Monoclinic Mn4FeNiB4 from first principles

This crystal was modelled from W4FeNiB4 (C2/m; itself made from W2CoB2 by substitution) by replacing W by Mn.

PBEsol: plane-wave DFT (Quantum ESPRESSO), gave the structure
SevenNet-l3i5: machine-learned potential, relaxed for itself
WC: plane-wave DFT with the Wu-Cohen GGA (GPAW), at the PBEsol geometry

Computing times, on virtual CPUs of a shared server
Method | k-points | One run
PBEsol (Quantum ESPRESSO) | 10×10×4 | 5.9 min on 16 CPUs
WC (GPAW) | 10×10×4 | not given
SevenNet-l3i5 | n/a | under 1 s on 1 CPU
One run is the wall time to compute the 10-atom cell from scratch, at fixed geometry with those k-points, plus any analysis of its bands, orbitals and charges, which differs between methods.

The formation energy's elemental references include antiferromagnetic fcc Mn. The spins were started parallel, and another order may lie lower.

The crystal is monoclinic (C2/m). Its primitive cell in fractional coordinates:
a, b, c = 4.156, 4.156, 7.772 Å; α, β, γ = 109.66°, 109.66°, 42.96°
B 0.8485 0.8485 0.3453
B 0.6493 0.6493 0.1477
B 0.3507 0.3507 0.8523
B 0.1515 0.1515 0.6547
Fe 0.5 0.5 0.5
Ni 0 0 0
Mn 0.1474 0.1474 0.3501
Mn 0.3489 0.3489 0.1514
Mn 0.6511 0.6511 0.8486
Mn 0.8526 0.8526 0.6499

Property | PBEsol | SevenNet-l3i5 | WC
Formation energy (eV/atom) | −0.376 | −0.352 | n/a
Spin moment per atom (μB) | 0.77 | n/a | 0.65
Volume per atom (Å³) | 8.53 | 8.98 | n/a
Bulk modulus (GPa) | n/a | 190 | n/a

It has no band gap in PBEsol, and the states at the Fermi level are mainly Mn d and Fe d. In GPAW, PBEsol gives a spin moment per atom of 0.65 μB. Local-orbital revPBE in the program SIESTA disagrees on the spin moment per atom, giving 1.03 μB.

At 0 K, SevenNet-l3i5 finds no imaginary vibration in a supercell of 40 atoms.